Relaxed structures: Ca2BiI

In Ca2BiI, every Ca atom was replaced by Mg, Zn, Sr or Ba. Each began in the structure of Ca2BiI, and the atoms and the lattice relaxed within its symmetry.

Ca2BiI (P4/mmm), relaxed in r2SCAN (VASP):
{"group": "P4/mmm", "cell": {"a": 4.652, "c": 6.359}, "sites": [["Bi", "1a", 0, 0, 0], ["Ca", "1b", 0, 0, 0.5], ["Ca", "1c", 0.5, 0.5, 0], ["I", "1d", 0.5, 0.5, 0.5]]}

Ca2BiI (P4/mmm), relaxed in TM (VASP):
{"group": "P4/mmm", "cell": {"a": 4.589, "c": 6.327}, "sites": [["Bi", "1a", 0, 0, 0], ["Ca", "1b", 0, 0, 0.5], ["Ca", "1c", 0.5, 0.5, 0], ["I", "1d", 0.5, 0.5, 0.5]]}

Ca2BiI (P4/mmm), relaxed in WC (SIESTA):
{"group": "P4/mmm", "cell": {"a": 4.579, "c": 6.287}, "sites": [["Bi", "1a", 0, 0, 0], ["Ca", "1b", 0, 0, 0.5], ["Ca", "1c", 0.5, 0.5, 0], ["I", "1d", 0.5, 0.5, 0.5]]}

Mg2BiI (P4/mmm), unstable to distortion according to a learned potential, relaxed in PBEsol (VASP):
{"group": "P4/mmm", "cell": {"a": 4.335, "c": 5.986}, "sites": [["Bi", "1a", 0, 0, 0], ["I", "1d", 0.5, 0.5, 0.5], ["Mg", "1b", 0, 0, 0.5], ["Mg", "1c", 0.5, 0.5, 0]]}

Mg2BiI (P4/mmm), unstable to distortion according to a learned potential, relaxed in r2SCAN (VASP):
{"group": "P4/mmm", "cell": {"a": 4.373, "c": 5.976}, "sites": [["Bi", "1a", 0, 0, 0], ["I", "1d", 0.5, 0.5, 0.5], ["Mg", "1b", 0, 0, 0.5], ["Mg", "1c", 0.5, 0.5, 0]]}

Mg2BiI (P4/mmm), unstable to distortion according to a learned potential, relaxed in TM (VASP):
{"group": "P4/mmm", "cell": {"a": 4.324, "c": 5.969}, "sites": [["Bi", "1a", 0, 0, 0], ["I", "1d", 0.5, 0.5, 0.5], ["Mg", "1b", 0, 0, 0.5], ["Mg", "1c", 0.5, 0.5, 0]]}

Mg2BiI (P4/mmm), unstable to distortion according to a learned potential, relaxed in WC (SIESTA):
{"group": "P4/mmm", "cell": {"a": 4.358, "c": 6.037}, "sites": [["Bi", "1a", 0, 0, 0], ["I", "1d", 0.5, 0.5, 0.5], ["Mg", "1b", 0, 0, 0.5], ["Mg", "1c", 0.5, 0.5, 0]]}

Zn2BiI (P4/mmm), unstable to distortion according to a learned potential, relaxed in r2SCAN (VASP):
{"group": "P4/mmm", "cell": {"a": 4.189, "c": 5.882}, "sites": [["Bi", "1a", 0, 0, 0], ["I", "1d", 0.5, 0.5, 0.5], ["Zn", "1b", 0, 0, 0.5], ["Zn", "1c", 0.5, 0.5, 0]]}

Zn2BiI (P4/mmm), unstable to distortion according to a learned potential, relaxed in TM (VASP):
{"group": "P4/mmm", "cell": {"a": 4.133, "c": 5.786}, "sites": [["Bi", "1a", 0, 0, 0], ["I", "1d", 0.5, 0.5, 0.5], ["Zn", "1b", 0, 0, 0.5], ["Zn", "1c", 0.5, 0.5, 0]]}

Zn2BiI (P4/mmm), unstable to distortion according to a learned potential, relaxed in WC (SIESTA):
{"group": "P4/mmm", "cell": {"a": 4.119, "c": 5.798}, "sites": [["Bi", "1a", 0, 0, 0], ["I", "1d", 0.5, 0.5, 0.5], ["Zn", "1b", 0, 0, 0.5], ["Zn", "1c", 0.5, 0.5, 0]]}

Sr2BiI (P4/mmm), relaxed in r2SCAN (VASP):
{"group": "P4/mmm", "cell": {"a": 4.875, "c": 6.687}, "sites": [["Bi", "1a", 0, 0, 0], ["I", "1d", 0.5, 0.5, 0.5], ["Sr", "1b", 0, 0, 0.5], ["Sr", "1c", 0.5, 0.5, 0]]}

Sr2BiI (P4/mmm), relaxed in TM (VASP):
{"group": "P4/mmm", "cell": {"a": 4.809, "c": 6.649}, "sites": [["Bi", "1a", 0, 0, 0], ["I", "1d", 0.5, 0.5, 0.5], ["Sr", "1b", 0, 0, 0.5], ["Sr", "1c", 0.5, 0.5, 0]]}

Sr2BiI (P4/mmm), relaxed in WC (SIESTA):
{"group": "P4/mmm", "cell": {"a": 4.777, "c": 6.581}, "sites": [["Bi", "1a", 0, 0, 0], ["I", "1d", 0.5, 0.5, 0.5], ["Sr", "1b", 0, 0, 0.5], ["Sr", "1c", 0.5, 0.5, 0]]}

Ba2BiI (P4/mmm), relaxed in r2SCAN (VASP):
{"group": "P4/mmm", "cell": {"a": 5.1, "c": 7.04}, "sites": [["Ba", "1b", 0, 0, 0.5], ["Ba", "1c", 0.5, 0.5, 0], ["Bi", "1a", 0, 0, 0], ["I", "1d", 0.5, 0.5, 0.5]]}

Ba2BiI (P4/mmm), relaxed in TM (VASP):
{"group": "P4/mmm", "cell": {"a": 5.024, "c": 6.99}, "sites": [["Ba", "1b", 0, 0, 0.5], ["Ba", "1c", 0.5, 0.5, 0], ["Bi", "1a", 0, 0, 0], ["I", "1d", 0.5, 0.5, 0.5]]}

Ba2BiI (P4/mmm), relaxed in WC (SIESTA):
{"group": "P4/mmm", "cell": {"a": 4.968, "c": 6.888}, "sites": [["Ba", "1b", 0, 0, 0.5], ["Ba", "1c", 0.5, 0.5, 0], ["Bi", "1a", 0, 0, 0], ["I", "1d", 0.5, 0.5, 0.5]]}

Sr2BiI (P4/mmm), held on the lattice of Ca2BiI, relaxed in PBEsol (VASP):
{"group": "P4/mmm", "cell": {"a": 4.573, "c": 6.29}, "sites": [["Bi", "1a", 0, 0, 0], ["I", "1d", 0.5, 0.5, 0.5], ["Sr", "1b", 0, 0, 0.5], ["Sr", "1c", 0.5, 0.5, 0]]}

Sr2BiI (P4/mmm), held on the lattice of Ca2BiI, relaxed in r2SCAN (VASP):
{"group": "P4/mmm", "cell": {"a": 4.652, "c": 6.358}, "sites": [["Bi", "1a", 0, 0, 0], ["I", "1d", 0.5, 0.5, 0.5], ["Sr", "1b", 0, 0, 0.5], ["Sr", "1c", 0.5, 0.5, 0]]}

Sr2BiI (P4/mmm), held on the lattice of Ca2BiI, relaxed in TM (VASP):
{"group": "P4/mmm", "cell": {"a": 4.589, "c": 6.327}, "sites": [["Bi", "1a", 0, 0, 0], ["I", "1d", 0.5, 0.5, 0.5], ["Sr", "1b", 0, 0, 0.5], ["Sr", "1c", 0.5, 0.5, 0]]}

Sr2BiI (P4/mmm), held on the lattice of Ca2BiI, relaxed in WC (SIESTA):
{"group": "P4/mmm", "cell": {"a": 4.579, "c": 6.286}, "sites": [["Bi", "1a", 0, 0, 0], ["I", "1d", 0.5, 0.5, 0.5], ["Sr", "1b", 0, 0, 0.5], ["Sr", "1c", 0.5, 0.5, 0]]}
